Relaxed structures: Si3C2Ge

In Si3C2Ge, one Ge atom in 4 (site 1 of 2) was replaced by P, As or Sn. All runs used one cell of 24 atoms, in which the atoms and the lattice relaxed.

Si3C2Ge (Pm), relaxed in PBE (VASP):
{"group": "Pm", "cell": {"a": 6.028, "b": 3.258, "c": 8.23, "beta": 90.02}, "sites": [["C", "1a", 0.6883, 0, 0.6481], ["C", "1a", 0.9789, 0, 0.9968], ["C", "1b", 0.1461, 0.5, 0.6852], ["C", "1b", 0.8553, 0.5, 0.3331], ["Ge", "1a", 0.3231, 0, 0.3507], ["Ge", "1b", 0.4854, 0.5, 0.991], ["Si", "1a", 0.3223, 0, 0.6309], ["Si", "1a", 0.7082, 0, 0.8772], ["Si", "1a", 0.972, 0, 0.2337], ["Si", "1b", 0.1144, 0.5, 0.9163], ["Si", "1b", 0.5612, 0.5, 0.2635], ["Si", "1b", 0.8447, 0.5, 0.5735]]}

P substituting for Ge (site 1 of 2) in Si3C2Ge (Pm), 1 in 4, relaxed in PBE (VASP):
24
Lattice="0 -6.5737 0 5.9534 -3.2869 0.0148 0.0201 3.2869 8.159" pbc="T T T"
C 0.109 -6.576 0.02
C 0.109 -3.284 0.02
Ge 3.067 -8.217 0.075
P 2.991 -4.93 0.152
Si 5.273 -8.217 0.692
Si 5.247 -4.93 0.692
Si 1.766 -6.591 0.967
Si 1.766 -3.27 0.967
C 5.08 -8.217 2.583
C 5.058 -4.93 2.589
C 1.884 -3.298 2.852
C 1.884 0.011 2.852
Si 4.012 -6.588 3.026
Si 4.012 -3.273 3.026
Si 0.934 -4.93 3.469
Si 0.956 -1.643 3.465
Ge 4.041 -6.577 5.329
Ge 4.041 -3.283 5.329
C 0.873 1.643 5.432
C 0.915 -1.643 5.464
Si 2.638 -4.93 6.001
Si 2.672 -1.643 6.095
Si 0.194 -3.288 6.24
Si 0.194 0.001 6.24

As substituting for Ge (site 1 of 2) in Si3C2Ge (Pm), 1 in 4, relaxed in PBE (VASP):
24
Lattice="0 -6.5965 0 5.9907 -3.2983 0.0145 0.0197 3.2983 8.1877" pbc="T T T"
C 0.114 -6.596 0.021
C 0.114 -3.299 0.021
Ge 3.096 -8.246 0.076
As 3.028 -4.947 0.133
Si 5.31 -8.246 0.696
Si 5.344 -4.947 0.713
Si 1.752 -6.665 0.996
Si 1.752 -3.23 0.996
C 5.118 -8.246 2.594
C 5.101 -4.947 2.599
C 1.881 -3.305 2.878
C 1.881 0.006 2.878
Si 4.048 -6.605 3.034
Si 4.048 -3.289 3.034
Si 0.938 -4.947 3.487
Si 0.948 -1.649 3.484
Ge 4.065 -6.584 5.338
Ge 4.065 -3.311 5.338
C 0.903 -1.649 5.476
C 0.875 1.649 5.458
Si 2.647 -4.947 6.027
Si 2.682 -1.649 6.027
Si 0.188 -3.298 6.264
Si 0.188 0 6.264

Sn substituting for Ge (site 1 of 2) in Si3C2Ge (Pm), 1 in 4, relaxed in PBE (VASP):
24
Lattice="0 -6.4668 0 6.3119 -3.2334 -0.0543 -0.0745 3.2334 8.2103" pbc="T T T"
C 0.164 -6.457 0.022
Sn 3.303 -4.85 0.02
C 0.164 -3.243 0.022
Ge 3.263 -8.084 0.104
Si 5.611 -8.084 0.637
Si 5.697 -4.85 0.641
Si 1.773 -6.512 1.079
Si 1.773 -3.188 1.079
C 5.453 -8.084 2.542
C 5.465 -4.85 2.524
Si 4.432 -6.457 2.934
C 1.741 -3.226 2.932
Si 4.432 -3.243 2.934
C 1.741 -0.008 2.932
Si 0.911 -4.85 3.515
Si 0.881 -1.617 3.512
Ge 4.208 -6.437 5.255
Ge 4.208 -3.264 5.255
C 0.818 -1.617 5.466
C 0.86 1.617 5.499
Si 2.666 -1.617 5.836
Si 2.683 -4.85 6.033
Si 0.1 -3.233 6.289
Si 0.1 0 6.289
